Relaxed structures: Pt2Si3

The amount of Rh in Pt2Si3 was varied, by putting it in place of one Pt atom in cells of 40 and 10 atoms. In each cell the atoms and the lattice relaxed.

Pt2Si3 (P63/mmc), relaxed in LDA+SOC (our DFT code):
{"group": "P6_3/mmc", "cell": {"a": 3.881, "c": 11.894}, "sites": [["Pt", "4f", "1/3", "2/3", 0.1373], ["Si", "2b", 0, 0, 0.25], ["Si", "4f", "1/3", "2/3", 0.5657]]}

Pt2Si3 (P63/mmc), relaxed in r2SCAN+D3(BJ)-ATM+SOC (our DFT code):
{"group": "P6_3/mmc", "cell": {"a": 3.895, "c": 11.966}, "sites": [["Pt", "4f", "1/3", "2/3", 0.1371], ["Si", "2b", 0, 0, 0.25], ["Si", "4f", "1/3", "2/3", 0.5648]]}

Pt2Si3 (P63/mmc), relaxed in HISS (our DFT code):
{"group": "P6_3/mmc", "cell": {"a": 3.879, "c": 11.942}, "sites": [["Pt", "4f", "1/3", "2/3", 0.1373], ["Si", "2b", 0, 0, 0.25], ["Si", "4f", "1/3", "2/3", 0.5642]]}

Rh substituting for Pt in Pt2Si3 (P63/mmc), 6.25% Rh, relaxed in r2SCAN (our DFT code):
{"group": "P3m1", "cell": {"a": 7.797, "c": 12.032}, "sites": [["Pt", "1a", 0, 0, 0.3629], ["Pt", "1c", "2/3", "1/3", 0.637], ["Pt", "1c", "2/3", "1/3", 0.8628], ["Pt", "3d", 0.0009, 0.5004, 0.1367], ["Pt", "3d", 0.1663, 0.3327, 0.8628], ["Pt", "3d", 0.1667, 0.3335, 0.6371], ["Pt", "3d", 0.5002, 0.0003, 0.3625], ["Rh", "1a", 0, 0, 0.1387], ["Si", "1a", 0, 0, 0.5641], ["Si", "1a", 0, 0, 0.9414], ["Si", "1b", "1/3", "2/3", 0.2477], ["Si", "1b", "1/3", "2/3", 0.7498], ["Si", "1c", "2/3", "1/3", 0.0644], ["Si", "1c", "2/3", "1/3", 0.4351], ["Si", "3d", 0.0011, 0.5005, 0.9361], ["Si", "3d", 0.1632, 0.3263, 0.0653], ["Si", "3d", 0.1667, 0.3334, 0.4355], ["Si", "3d", 0.3293, 0.1646, 0.2481], ["Si", "3d", 0.3328, 0.1664, 0.7507], ["Si", "3d", 0.5, 0.0001, 0.5639]]}

Rh substituting for Pt in Pt2Si3 (P63/mmc), 6.25% Rh, relaxed in PBEsol (VASP):
{"group": "P3m1", "cell": {"a": 7.785, "c": 11.992}, "sites": [["Pt", "1a", 0, 0, 0.3629], ["Pt", "1c", "2/3", "1/3", 0.6374], ["Pt", "1c", "2/3", "1/3", 0.8624], ["Pt", "3d", 0.0009, 0.5005, 0.1371], ["Pt", "3d", 0.1662, 0.3324, 0.8624], ["Pt", "3d", 0.1668, 0.3336, 0.6375], ["Pt", "3d", 0.5002, 0.0003, 0.3619], ["Rh", "1a", 0, 0, 0.1394], ["Si", "1a", 0, 0, 0.5651], ["Si", "1a", 0, 0, 0.9406], ["Si", "1b", "1/3", "2/3", 0.248], ["Si", "1b", "1/3", "2/3", 0.7501], ["Si", "1c", "2/3", "1/3", 0.0652], ["Si", "1c", "2/3", "1/3", 0.4342], ["Si", "3d", 0.0011, 0.5005, 0.9352], ["Si", "3d", 0.1631, 0.3262, 0.0662], ["Si", "3d", 0.1668, 0.3335, 0.4347], ["Si", "3d", 0.329, 0.1645, 0.2479], ["Si", "3d", 0.3328, 0.1664, 0.7506], ["Si", "3d", 0.5001, 0.0001, 0.5647]]}

Rh substituting for Pt in Pt2Si3 (P63/mmc), 6.25% Rh, relaxed in LDA+SOC (our DFT code):
{"group": "P3m1", "cell": {"a": 7.739, "c": 11.91}, "sites": [["Pt", "1a", 0, 0, 0.3627], ["Pt", "1c", "2/3", "1/3", 0.6373], ["Pt", "1c", "2/3", "1/3", 0.8624], ["Pt", "3d", 0.001, 0.5005, 0.1371], ["Pt", "3d", 0.1663, 0.3325, 0.8624], ["Pt", "3d", 0.1667, 0.3335, 0.6374], ["Pt", "3d", 0.5002, 0.0004, 0.362], ["Rh", "1a", 0, 0, 0.1392], ["Si", "1a", 0, 0, 0.5652], ["Si", "1a", 0, 0, 0.9403], ["Si", "1b", "1/3", "2/3", 0.2479], ["Si", "1b", "1/3", "2/3", 0.7502], ["Si", "1c", "2/3", "1/3", 0.0654], ["Si", "1c", "2/3", "1/3", 0.434], ["Si", "3d", 0.0011, 0.5005, 0.9351], ["Si", "3d", 0.1632, 0.3263, 0.0663], ["Si", "3d", 0.1667, 0.3335, 0.4344], ["Si", "3d", 0.3291, 0.1646, 0.2482], ["Si", "3d", 0.3328, 0.1664, 0.7507], ["Si", "3d", 0.5, 0.0001, 0.5649]]}

Rh substituting for Pt in Pt2Si3 (P63/mmc), 6.25% Rh, relaxed in r2SCAN+D3(BJ)-ATM+SOC (our DFT code):
{"group": "P3m1", "cell": {"a": 7.768, "c": 11.986}, "sites": [["Pt", "1a", 0, 0, 0.3627], ["Pt", "1c", "2/3", "1/3", 0.6371], ["Pt", "1c", "2/3", "1/3", 0.8627], ["Pt", "3d", 0.0009, 0.5004, 0.1369], ["Pt", "3d", 0.1664, 0.3328, 0.8625], ["Pt", "3d", 0.1667, 0.3334, 0.6371], ["Pt", "3d", 0.5002, 0.0005, 0.3623], ["Rh", "1a", 0, 0, 0.1387], ["Si", "1a", 0, 0, 0.5641], ["Si", "1a", 0, 0, 0.9411], ["Si", "1b", "1/3", "2/3", 0.2478], ["Si", "1b", "1/3", "2/3", 0.7499], ["Si", "1c", "2/3", "1/3", 0.0645], ["Si", "1c", "2/3", "1/3", 0.4351], ["Si", "3d", 0.0011, 0.5005, 0.936], ["Si", "3d", 0.1633, 0.3265, 0.0652], ["Si", "3d", 0.1667, 0.3334, 0.4354], ["Si", "3d", 0.3296, 0.1648, 0.2488], ["Si", "3d", 0.3328, 0.1664, 0.7506], ["Si", "3d", 0.5, 0, 0.564]]}

Rh substituting for Pt in Pt2Si3 (P63/mmc), 6.25% Rh, relaxed in HISS (our DFT code):
{"group": "P3m1", "cell": {"a": 7.737, "c": 11.964}, "sites": [["Pt", "1a", 0, 0, 0.3622], ["Pt", "1c", "2/3", "1/3", 0.6375], ["Pt", "1c", "2/3", "1/3", 0.8626], ["Pt", "3d", 0.0009, 0.5004, 0.1373], ["Pt", "3d", 0.1664, 0.3328, 0.8622], ["Pt", "3d", 0.1667, 0.3334, 0.6374], ["Pt", "3d", 0.5002, 0.0005, 0.3622], ["Rh", "1a", 0, 0, 0.1384], ["Si", "1a", 0, 0, 0.5633], ["Si", "1a", 0, 0, 0.9416], ["Si", "1b", "1/3", "2/3", 0.2482], ["Si", "1b", "1/3", "2/3", 0.7491], ["Si", "1c", "2/3", "1/3", 0.064], ["Si", "1c", "2/3", "1/3", 0.4358], ["Si", "3d", 0.0012, 0.5006, 0.9368], ["Si", "3d", 0.1631, 0.3263, 0.0647], ["Si", "3d", 0.1666, 0.3332, 0.436], ["Si", "3d", 0.3295, 0.1648, 0.2487], ["Si", "3d", 0.3328, 0.1664, 0.7505], ["Si", "3d", 0.5, 0, 0.5634]]}

Rh substituting for Pt in Pt2Si3 (P63/mmc), 6.25% Rh, relaxed in HSE06 (our DFT code):
{"group": "P3m1", "cell": {"a": 7.773, "c": 12.001}, "sites": [["Pt", "1a", 0, 0, 0.3626], ["Pt", "1c", "2/3", "1/3", 0.6373], ["Pt", "1c", "2/3", "1/3", 0.8627], ["Pt", "3d", 0.0009, 0.5005, 0.137], ["Pt", "3d", 0.1663, 0.3327, 0.8625], ["Pt", "3d", 0.1667, 0.3335, 0.6373], ["Pt", "3d", 0.5002, 0.0004, 0.3623], ["Rh", "1a", 0, 0, 0.1386], ["Si", "1a", 0, 0, 0.5641], ["Si", "1a", 0, 0, 0.9412], ["Si", "1b", "1/3", "2/3", 0.248], ["Si", "1b", "1/3", "2/3", 0.7495], ["Si", "1c", "2/3", "1/3", 0.0646], ["Si", "1c", "2/3", "1/3", 0.4351], ["Si", "3d", 0.0012, 0.5006, 0.9361], ["Si", "3d", 0.1631, 0.3261, 0.0654], ["Si", "3d", 0.1667, 0.3333, 0.4354], ["Si", "3d", 0.3291, 0.1645, 0.2481], ["Si", "3d", 0.3328, 0.1664, 0.7506], ["Si", "3d", 0.5, 0.0001, 0.564]]}

Rh substituting for Pt in Pt2Si3 (P63/mmc), 25% Rh, relaxed in r2SCAN (our DFT code):
10
Lattice="3.8644 0 0 -1.9322 3.3467 0 0 0 12.0916" pbc="T T T"
Si 1.932 1.116 0.79
Rh 0 2.231 1.673
Si 0 0 2.953
Pt 0 2.231 4.362
Si 1.932 1.116 5.27
Si 0 2.231 6.793
Pt 1.932 1.116 7.705
Si 0 0 9.087
Pt 1.932 1.116 10.418
Si 0 2.231 11.405

Rh substituting for Pt in Pt2Si3 (P63/mmc), 25% Rh, relaxed in PBEsol (VASP):
10
Lattice="3.8579 0 0 -1.929 3.341 0 0 0 12.0487" pbc="T T T"
Si 1.929 1.114 0.802
Rh 0 2.227 1.674
Si 0 0 2.932
Pt 0 2.227 4.342
Si 1.929 1.114 5.24
Si 0 2.227 6.78
Pt 1.929 1.114 7.684
Si 0 0 9.056
Pt 1.929 1.114 10.378
Si 0 2.227 11.355

Rh substituting for Pt in Pt2Si3 (P63/mmc), 25% Rh, relaxed in LDA+SOC (our DFT code):
10
Lattice="3.8353 0 0 -1.9176 3.3215 0 0 0 11.9634" pbc="T T T"
Si 1.918 1.107 0.798
Rh 0 2.214 1.66
Si 0 0 2.919
Pt 0 2.214 4.313
Si 1.918 1.107 5.199
Si 0 2.214 6.734
Pt 1.918 1.107 7.627
Si 0 0 8.992
Pt 1.918 1.107 10.305
Si 0 2.214 11.271

Rh substituting for Pt in Pt2Si3 (P63/mmc), 25% Rh, relaxed in r2SCAN+D3(BJ)-ATM+SOC (our DFT code):
10
Lattice="3.8504 0 0 -1.9252 3.3346 0 0 0 12.048" pbc="T T T"
Si 1.925 1.112 0.785
Rh 0 2.223 1.667
Si 0 0 2.96
Pt 0 2.223 4.345
Si 1.925 1.112 5.25
Si 0 2.223 6.768
Pt 1.925 1.112 7.677
Si 0 0 9.052
Pt 1.925 1.112 10.376
Si 0 2.223 11.359

Rh substituting for Pt in Pt2Si3 (P63/mmc), 25% Rh, relaxed in HISS (our DFT code):
10
Lattice="3.8331 0 0 -1.9165 3.3195 0 0 0 12.034" pbc="T T T"
Si 1.917 1.107 0.778
Rh 0 2.213 1.663
Si 0 0 2.968
Pt 0 2.213 4.337
Si 1.917 1.107 5.252
Si 0 2.213 6.751
Pt 1.917 1.107 7.671
Si 0 0 9.034
Pt 1.917 1.107 10.361
Si 0 2.213 11.355

Rh substituting for Pt in Pt2Si3 (P63/mmc), 25% Rh, relaxed in HSE06 (our DFT code):
10
Lattice="3.8514 0 0 -1.9257 3.3354 0 0 0 12.0643" pbc="T T T"
Si 1.926 1.112 0.794
Rh 0 2.224 1.669
Si 0 0 2.95
Pt 0 2.224 4.35
Si 1.926 1.112 5.255
Si 0 2.224 6.778
Pt 1.926 1.112 7.69
Si 0 0 9.063
Pt 1.926 1.112 10.392
Si 0 2.224 11.38
